Relaxed structures: SnReSe4

In SnReSe4 at 0.5 GPa, every Sn atom was replaced by Ge, Pd or Pb. Each began in the structure of SnReSe4, and the atoms and the lattice relaxed at 0.5 GPa within its symmetry.

GeReSe4 (P3m1), at 0.5 GPa, spin-polarized, relaxed in rev-vdW-DF2 (VASP):
{"group": "P3m1", "cell": {"a": 3.556, "c": 11.736}, "sites": [["Ge", "1c", "2/3", "1/3", 0.6215], ["Re", "1a", 0, 0, 0.1291], ["Se", "1a", 0, 0, 0.7512], ["Se", "1b", "1/3", "2/3", 0.0006], ["Se", "1b", "1/3", "2/3", 0.4902], ["Se", "1c", "2/3", "1/3", 0.2574]]}

PdReSe4 (P3m1), at 0.5 GPa, spin-polarized, relaxed in rev-vdW-DF2 (VASP):
{"group": "P3m1", "cell": {"a": 3.579, "c": 11.266}, "sites": [["Pd", "1c", "2/3", "1/3", 0.6248], ["Re", "1a", 0, 0, 0.1255], ["Se", "1a", 0, 0, 0.7493], ["Se", "1b", "1/3", "2/3", 0.4994], ["Se", "1b", "1/3", "2/3", 0.9927], ["Se", "1c", "2/3", "1/3", 0.2583]]}

PbReSe4 (P3m1), at 0.5 GPa, spin-polarized, relaxed in rev-vdW-DF2 (VASP):
{"group": "P3m1", "cell": {"a": 3.706, "c": 11.822}, "sites": [["Pb", "1c", "2/3", "1/3", 0.621], ["Re", "1a", 0, 0, 0.1297], ["Se", "1a", 0, 0, 0.7745], ["Se", "1b", "1/3", "2/3", 0.01], ["Se", "1b", "1/3", "2/3", 0.4647], ["Se", "1c", "2/3", "1/3", 0.2501]]}
